Relaxed structures: Ru5CuAl6

In Ru5CuAl6, one Al atom in 12 (next to 6 Al, 2 Cu and 6 Ru) was replaced by Si or Pb. All runs used one cell of 24 atoms, in which the atoms and the lattice relaxed.

Ru5CuAl6 (C2/m), relaxed in r2SCAN:
{"group": "C2/m", "cell": {"a": 7.342, "b": 12.535, "c": 4.192, "beta": 124.8}, "sites": [["Al", "4i", 0.232, 0, 0.7321], ["Al", "8j", 0.2418, 0.1708, 0.2418], ["Cu", "2d", 0, 0.5, 0.5], ["Ru", "2a", 0, 0, 0], ["Ru", "4g", 0, 0.3452, 0], ["Ru", "4h", 0, 0.1694, 0.5]]}

Ru5CuAl6 (C2/m), relaxed in PBEsol:
{"group": "C2/m", "cell": {"a": 7.329, "b": 12.506, "c": 4.181, "beta": 124.76}, "sites": [["Al", "4i", 0.2345, 0, 0.7346], ["Al", "8j", 0.243, 0.1704, 0.243], ["Cu", "2d", 0, 0.5, 0.5], ["Ru", "2a", 0, 0, 0], ["Ru", "4g", 0, 0.3442, 0], ["Ru", "4h", 0, 0.1688, 0.5]]}

Ru5CuAl6 (C2/m), relaxed in r2SCAN+SOC:
{"group": "C2/m", "cell": {"a": 7.342, "b": 12.536, "c": 4.192, "beta": 124.8}, "sites": [["Al", "4i", 0.2319, 0, 0.732], ["Al", "8j", 0.2418, 0.1708, 0.2417], ["Cu", "2d", 0, 0.5, 0.5], ["Ru", "2a", 0, 0, 0], ["Ru", "4g", 0, 0.3453, 0], ["Ru", "4h", 0, 0.1695, 0.5]]}

Ru5CuAl6 (C2/m), relaxed in HSE06:
{"group": "C2/m", "cell": {"a": 7.331, "b": 12.494, "c": 4.182, "beta": 124.77}, "sites": [["Al", "4i", 0.2281, 0, 0.7282], ["Al", "8j", 0.2395, 0.172, 0.2395], ["Cu", "2d", 0, 0.5, 0.5], ["Ru", "2a", 0, 0, 0], ["Ru", "4g", 0, 0.3464, 0], ["Ru", "4h", 0, 0.17, 0.5]]}

Ru5CuAl6 (C2/m), relaxed in HSEsol:
{"group": "C2/m", "cell": {"a": 7.285, "b": 12.424, "c": 4.157, "beta": 124.79}, "sites": [["Al", "4i", 0.2288, 0, 0.7289], ["Al", "8j", 0.24, 0.1717, 0.2399], ["Cu", "2d", 0, 0.5, 0.5], ["Ru", "2a", 0, 0, 0], ["Ru", "4g", 0, 0.3463, 0], ["Ru", "4h", 0, 0.17, 0.5]]}

Si substituting for Al (next to 6 Al, 2 Cu and 6 Ru) in Ru5CuAl6 (C2/m), 1 in 12, relaxed in r2SCAN:
24
Lattice="-2.0948 -3.0146 -6.2322 2.0948 3.0146 -6.2322 4.188 -6.028 0" pbc="T T T"
Ru 2.092 -2.972 -10.615
Al 4.188 -4.568 -10.356
Al -0.019 -1.466 -10.312
Al 2.112 -4.467 -8.389
Al 2.094 -1.558 -8.358
Ru 0.004 -3.039 -8.315
Ru 4.184 -3.009 -8.341
Ru 0.002 0 -8.173
Cu 2.092 -6.01 -6.232
Al 4.186 -4.424 -6.232
Si 0.006 -4.347 -6.232
Ru 2.063 -3.064 -6.232
Al 4.189 -1.655 -6.232
Al -0.001 -1.587 -6.232
Cu 2.095 0.009 -6.232
Ru 2.127 2.955 -6.232
Ru 0.002 0 -4.291
Al 2.112 -4.467 -4.075
Ru 0.004 -3.039 -4.149
Ru 4.184 -3.009 -4.123
Al 2.094 -1.558 -4.106
Al -0.019 -1.466 -2.153
Al 4.188 -4.568 -2.108
Ru 2.092 -2.972 -1.849

Si substituting for Al (next to 6 Al, 2 Cu and 6 Ru) in Ru5CuAl6 (C2/m), 1 in 12, relaxed in PBEsol:
24
Lattice="-2.0895 -3.0094 -6.2227 2.0895 3.0094 -6.2227 4.1766 -6.0172 0" pbc="T T T"
Ru 2.087 -2.966 -10.59
Al 4.177 -4.554 -10.345
Al -0.019 -1.47 -10.3
Al 2.106 -4.464 -8.374
Ru 0.003 -3.034 -8.297
Ru 4.173 -3.003 -8.323
Al 2.088 -1.55 -8.342
Ru 0.001 0 -8.17
Cu 2.083 -5.995 -6.223
Si 0.005 -4.354 -6.223
Al 4.175 -4.427 -6.223
Ru 2.056 -3.06 -6.223
Al 0 -1.571 -6.223
Al 4.177 -1.642 -6.223
Cu 2.092 0.012 -6.223
Ru 2.123 2.949 -6.223
Ru 0.001 0 -4.275
Al 2.106 -4.464 -4.072
Ru 0.003 -3.034 -4.148
Ru 4.173 -3.003 -4.122
Al 2.088 -1.55 -4.104
Al 4.177 -4.554 -2.1
Al -0.019 -1.47 -2.146
Ru 2.087 -2.966 -1.855

Si substituting for Al (next to 6 Al, 2 Cu and 6 Ru) in Ru5CuAl6 (C2/m), 1 in 12, relaxed in r2SCAN+SOC:
24
Lattice="-2.0948 -3.0146 -6.2324 2.0948 3.0146 -6.2324 4.188 -6.028 0" pbc="T T T"
Ru 2.092 -2.972 -10.616
Al 4.188 -4.568 -10.357
Al -0.019 -1.466 -10.312
Al 2.112 -4.466 -8.389
Al 2.094 -1.558 -8.358
Ru 0.004 -3.039 -8.316
Ru 4.184 -3.009 -8.342
Ru 0.002 0 -8.173
Cu 2.092 -6.01 -6.232
Al 4.186 -4.423 -6.232
Si 0.006 -4.346 -6.232
Ru 2.063 -3.064 -6.232
Al 4.189 -1.656 -6.232
Al -0.001 -1.588 -6.232
Cu 2.095 0.009 -6.232
Ru 2.127 2.955 -6.232
Ru 0.002 0 -4.292
Al 2.112 -4.466 -4.075
Ru 0.004 -3.039 -4.149
Ru 4.184 -3.009 -4.123
Al 2.094 -1.558 -4.106
Al -0.019 -1.466 -2.153
Al 4.188 -4.568 -2.108
Ru 2.092 -2.972 -1.848

Si substituting for Al (next to 6 Al, 2 Cu and 6 Ru) in Ru5CuAl6 (C2/m), 1 in 12, relaxed in HSE06:
24
Lattice="-2.0901 -3.0107 -6.2081 2.0901 3.0107 -6.2081 4.1805 -6.0216 0" pbc="T T T"
Ru 2.088 -2.969 -10.582
Al 4.181 -4.575 -10.303
Al -0.018 -1.453 -10.26
Al 2.108 -4.451 -8.367
Ru 0.004 -3.037 -8.287
Ru 4.176 -3.005 -8.313
Al 2.089 -1.568 -8.338
Ru 0.002 -0.001 -8.129
Cu 2.09 -6.005 -6.208
Al 4.178 -4.398 -6.208
Si 0.006 -4.323 -6.208
Ru 2.059 -3.06 -6.208
Al 4.181 -1.667 -6.208
Al 0 -1.604 -6.208
Cu 2.09 0.008 -6.208
Ru 2.123 2.952 -6.208
Ru 0.002 -0.001 -4.288
Ru 0.004 -3.037 -4.129
Ru 4.176 -3.005 -4.103
Al 2.089 -1.568 -4.078
Al 2.108 -4.451 -4.049
Al -0.018 -1.453 -2.156
Al 4.181 -4.575 -2.114
Ru 2.088 -2.969 -1.834

Si substituting for Al (next to 6 Al, 2 Cu and 6 Ru) in Ru5CuAl6 (C2/m), 1 in 12, relaxed in HSEsol:
24
Lattice="-2.0772 -2.9926 -6.1714 2.0772 2.9926 -6.1714 4.1547 -5.9854 0" pbc="T T T"
Ru 2.075 -2.952 -10.517
Al 4.155 -4.545 -10.245
Al -0.018 -1.447 -10.203
Al 2.095 -4.428 -8.314
Ru 4.15 -2.988 -8.263
Al 2.077 -1.556 -8.286
Ru 0.004 -3.018 -8.237
Ru 0.002 -0.001 -8.082
Cu 2.076 -5.967 -6.171
Al 4.152 -4.377 -6.171
Si 0.006 -4.303 -6.171
Ru 2.047 -3.04 -6.171
Al 4.155 -1.653 -6.171
Al 0 -1.59 -6.171
Cu 2.078 0.01 -6.171
Ru 2.109 2.936 -6.171
Ru 0.002 -0.001 -4.261
Ru 0.004 -3.018 -4.106
Ru 4.15 -2.988 -4.08
Al 2.077 -1.556 -4.057
Al 2.095 -4.428 -4.029
Al 4.155 -4.545 -2.098
Al -0.018 -1.447 -2.14
Ru 2.075 -2.952 -1.825

Pb substituting for Al (next to 6 Al, 2 Cu and 6 Ru) in Ru5CuAl6 (C2/m), 1 in 12, relaxed in r2SCAN:
24
Lattice="-2.1107 -3.0453 -6.3548 2.1107 3.0453 -6.3548 4.2261 -6.0939 0" pbc="T T T"
Ru 2.111 -3.091 -10.644
Al 4.229 -4.616 -10.514
Al -0.038 -1.441 -10.505
Al 2.154 -4.535 -8.533
Ru -0.001 -3.026 -8.533
Ru 4.224 -3.039 -8.498
Al 2.109 -1.57 -8.53
Ru 4.232 -6.084 -8.318
Ru 2.084 -9.059 -6.355
Cu 2.199 -6.174 -6.355
Pb -0.006 -4.558 -6.355
Al 4.23 -4.44 -6.355
Ru 2.144 -2.98 -6.355
Al 0.001 -1.602 -6.355
Al 4.223 -1.622 -6.355
Cu 2.025 -0.074 -6.355
Ru 4.232 -6.084 -4.392
Al 2.154 -4.535 -4.176
Ru -0.001 -3.026 -4.176
Ru 4.224 -3.039 -4.211
Al 2.109 -1.57 -4.179
Al 4.229 -4.616 -2.196
Al -0.038 -1.441 -2.205
Ru 2.111 -3.091 -2.065

Pb substituting for Al (next to 6 Al, 2 Cu and 6 Ru) in Ru5CuAl6 (C2/m), 1 in 12, relaxed in PBEsol:
24
Lattice="-2.1057 -3.0393 -6.3387 2.1057 3.0393 -6.3387 4.2153 -6.0813 0" pbc="T T T"
Ru 2.105 -3.084 -10.609
Al 4.219 -4.602 -10.49
Al -0.036 -1.443 -10.486
Al 2.146 -4.534 -8.503
Ru 0 -3.02 -8.507
Ru 4.212 -3.031 -8.471
Al 2.103 -1.56 -8.504
Ru 0.006 0.009 -8.304
Ru 2.077 -9.04 -6.339
Cu 2.196 -6.163 -6.339
Pb -0.007 -4.553 -6.339
Al 4.22 -4.442 -6.339
Ru 2.14 -2.975 -6.339
Al 0.002 -1.594 -6.339
Al 4.212 -1.604 -6.339
Cu 2.018 -0.073 -6.339
Ru 0.006 0.009 -4.374
Al 2.146 -4.534 -4.174
Ru 0 -3.02 -4.17
Ru 4.212 -3.031 -4.206
Al 2.103 -1.56 -4.174
Al 4.219 -4.602 -2.188
Al -0.036 -1.443 -2.191
Ru 2.105 -3.084 -2.068

Pb substituting for Al (next to 6 Al, 2 Cu and 6 Ru) in Ru5CuAl6 (C2/m), 1 in 12, relaxed in r2SCAN+SOC:
24
Lattice="-2.1104 -3.0448 -6.3548 2.1104 3.0448 -6.3548 4.2254 -6.0928 0" pbc="T T T"
Ru 2.11 -3.089 -10.647
Al 4.228 -4.615 -10.515
Al -0.038 -1.441 -10.504
Al 2.153 -4.534 -8.534
Ru -0.001 -3.026 -8.532
Ru 4.223 -3.038 -8.499
Al 2.109 -1.57 -8.531
Ru 4.231 -6.083 -8.318
Ru 2.085 -9.059 -6.355
Cu 2.198 -6.172 -6.355
Pb -0.006 -4.556 -6.355
Al 4.229 -4.439 -6.355
Ru 2.142 -2.98 -6.355
Al 0.001 -1.601 -6.355
Al 4.223 -1.623 -6.355
Cu 2.026 -0.073 -6.355
Ru 4.231 -6.083 -4.392
Al 2.153 -4.534 -4.175
Ru -0.001 -3.026 -4.178
Ru 4.223 -3.038 -4.211
Al 2.109 -1.57 -4.179
Al 4.228 -4.615 -2.195
Al -0.038 -1.441 -2.206
Ru 2.11 -3.089 -2.063

Pb substituting for Al (next to 6 Al, 2 Cu and 6 Ru) in Ru5CuAl6 (C2/m), 1 in 12, relaxed in HSE06:
24
Lattice="-2.1042 -3.0427 -6.3325 2.1042 3.0427 -6.3325 4.2149 -6.0898 0" pbc="T T T"
Ru 2.107 -3.09 -10.621
Al 4.216 -4.627 -10.467
Al -0.037 -1.428 -10.453
Al 2.148 -4.516 -8.519
Ru -0.001 -3.023 -8.508
Ru 4.214 -3.039 -8.474
Al 2.105 -1.583 -8.516
Ru 4.219 -6.08 -8.275
Ru 2.081 -9.059 -6.332
Cu 2.183 -6.166 -6.332
Pb -0.001 -4.538 -6.332
Al 4.215 -4.415 -6.332
Ru 2.137 -2.97 -6.332
Al -0.002 -1.62 -6.332
Al 4.216 -1.644 -6.332
Cu 2.029 -0.07 -6.332
Ru 4.219 -6.08 -4.39
Ru -0.001 -3.023 -4.157
Ru 4.214 -3.039 -4.191
Al 2.148 -4.516 -4.146
Al 2.105 -1.583 -4.149
Al 4.216 -4.627 -2.198
Al -0.037 -1.428 -2.212
Ru 2.107 -3.09 -2.044

Pb substituting for Al (next to 6 Al, 2 Cu and 6 Ru) in Ru5CuAl6 (C2/m), 1 in 12, relaxed in HSEsol:
24
Lattice="-2.0907 -3.0232 -6.2937 2.0907 3.0232 -6.2937 4.1873 -6.0505 0" pbc="T T T"
Ru 2.093 -3.069 -10.554
Al 4.189 -4.594 -10.406
Al -0.036 -1.422 -10.394
Al 2.133 -4.491 -8.463
Ru -0.001 -3.005 -8.454
Al 2.091 -1.57 -8.46
Ru 4.186 -3.019 -8.42
Ru 4.192 -6.041 -8.227
Ru 2.067 -9.001 -6.294
Cu 2.167 -6.124 -6.294
Pb -0.003 -4.512 -6.294
Al 4.189 -4.393 -6.294
Ru 2.122 -2.956 -6.294
Al -0.001 -1.606 -6.294
Al 4.187 -1.627 -6.294
Cu 2.018 -0.068 -6.294
Ru 4.192 -6.041 -4.361
Ru 4.186 -3.019 -4.167
Al 2.133 -4.491 -4.125
Ru -0.001 -3.005 -4.134
Al 2.091 -1.57 -4.128
Al 4.189 -4.594 -2.181
Al -0.036 -1.422 -2.193
Ru 2.093 -3.069 -2.033
